Relaxed structures: Ti2TaNbRu4

A uniaxial stress strained Ti2TaNbRu4 along [110]. Positive strain is tensile. The atoms and the rest of the lattice relaxed, so that the only stress is the imposed one.

Ti2TaNbRu4 (P4/mmm), relaxed in r2SCAN (VASP):
{"group": "P4/mmm", "cell": {"a": 4.405, "c": 6.242}, "sites": [["Nb", "1d", 0.5, 0.5, 0.5], ["Ru", "4i", 0, 0.5, 0.2481], ["Ta", "1c", 0.5, 0.5, 0], ["Ti", "1a", 0, 0, 0], ["Ti", "1b", 0, 0, 0.5]]}

Ti2TaNbRu4 (P4/mmm), -2% uniaxial strain along [110], relaxed in r2SCAN (VASP):
{"group": "Cmmm", "cell": {"a": 6.105, "b": 6.259, "c": 6.297}, "sites": [["Nb", "2c", 0, 0.5, 0.5], ["Ru", "8m", 0.25, 0.25, 0.2477], ["Ta", "2b", 0, 0.5, 0], ["Ti", "2a", 0, 0, 0], ["Ti", "2d", 0, 0, 0.5]]}

Ti2TaNbRu4 (P4/mmm), -2% uniaxial strain along [110], relaxed in PBE (VASP):
{"group": "Cmmm", "cell": {"a": 6.129, "b": 6.265, "c": 6.347}, "sites": [["Nb", "2c", 0, 0.5, 0.5], ["Ru", "8m", 0.25, 0.25, 0.2477], ["Ta", "2b", 0, 0.5, 0], ["Ti", "2a", 0, 0, 0], ["Ti", "2d", 0, 0, 0.5]]}

Ti2TaNbRu4 (P4/mmm), -1% uniaxial strain along [110], relaxed in r2SCAN (VASP):
{"group": "Cmmm", "cell": {"a": 6.167, "b": 6.247, "c": 6.267}, "sites": [["Nb", "2c", 0, 0.5, 0.5], ["Ru", "8m", 0.25, 0.25, 0.2479], ["Ta", "2b", 0, 0.5, 0], ["Ti", "2a", 0, 0, 0], ["Ti", "2d", 0, 0, 0.5]]}

Ti2TaNbRu4 (P4/mmm), -1% uniaxial strain along [110], relaxed in PBE (VASP):
{"group": "Cmmm", "cell": {"a": 6.191, "b": 6.27, "c": 6.296}, "sites": [["Nb", "2c", 0, 0.5, 0.5], ["Ru", "8m", 0.25, 0.25, 0.2481], ["Ta", "2b", 0, 0.5, 0], ["Ti", "2a", 0, 0, 0], ["Ti", "2d", 0, 0, 0.5]]}

Ti2TaNbRu4 (P4/mmm), +1% uniaxial strain along [110], relaxed in r2SCAN (VASP):
{"group": "Cmmm", "cell": {"a": 6.21, "b": 6.291, "c": 6.216}, "sites": [["Nb", "2c", 0, 0.5, 0.5], ["Ru", "8m", 0.25, 0.25, 0.2482], ["Ta", "2b", 0, 0.5, 0], ["Ti", "2a", 0, 0, 0], ["Ti", "2d", 0, 0, 0.5]]}

Ti2TaNbRu4 (P4/mmm), +1% uniaxial strain along [110], relaxed in PBE (VASP):
{"group": "Cmmm", "cell": {"a": 6.234, "b": 6.316, "c": 6.237}, "sites": [["Nb", "2c", 0, 0.5, 0.5], ["Ru", "8m", 0.25, 0.25, 0.2485], ["Ta", "2b", 0, 0.5, 0], ["Ti", "2a", 0, 0, 0], ["Ti", "2d", 0, 0, 0.5]]}

Ti2TaNbRu4 (P4/mmm), +2% uniaxial strain along [110], relaxed in r2SCAN (VASP):
{"group": "Cmmm", "cell": {"a": 6.189, "b": 6.354, "c": 6.19}, "sites": [["Nb", "2c", 0, 0.5, 0.5], ["Ru", "8m", 0.25, 0.25, 0.2485], ["Ta", "2b", 0, 0.5, 0], ["Ti", "2a", 0, 0, 0], ["Ti", "2d", 0, 0, 0.5]]}

Ti2TaNbRu4 (P4/mmm), +2% uniaxial strain along [110], relaxed in PBE (VASP):
{"group": "Cmmm", "cell": {"a": 6.211, "b": 6.379, "c": 6.21}, "sites": [["Nb", "2c", 0, 0.5, 0.5], ["Ru", "8m", 0.25, 0.25, 0.2487], ["Ta", "2b", 0, 0.5, 0], ["Ti", "2a", 0, 0, 0], ["Ti", "2d", 0, 0, 0.5]]}

Ti2TaNbRu4 (P4/mmm), +2% uniaxial strain along [110], other dimensions held, relaxed in r2SCAN (VASP):
{"group": "Cmmm", "cell": {"a": 6.229, "b": 6.354, "c": 6.242}, "sites": [["Nb", "2c", 0, 0.5, 0.5], ["Ru", "8m", 0.25, 0.25, 0.2482], ["Ta", "2b", 0, 0.5, 0], ["Ti", "2a", 0, 0, 0], ["Ti", "2d", 0, 0, 0.5]]}

Ti2TaNbRu4 (P4/mmm), +2% uniaxial strain along [110], other dimensions held, relaxed in PBE (VASP):
{"group": "Cmmm", "cell": {"a": 6.254, "b": 6.379, "c": 6.266}, "sites": [["Nb", "2c", 0, 0.5, 0.5], ["Ru", "8m", 0.25, 0.25, 0.2484], ["Ta", "2b", 0, 0.5, 0], ["Ti", "2a", 0, 0, 0], ["Ti", "2d", 0, 0, 0.5]]}
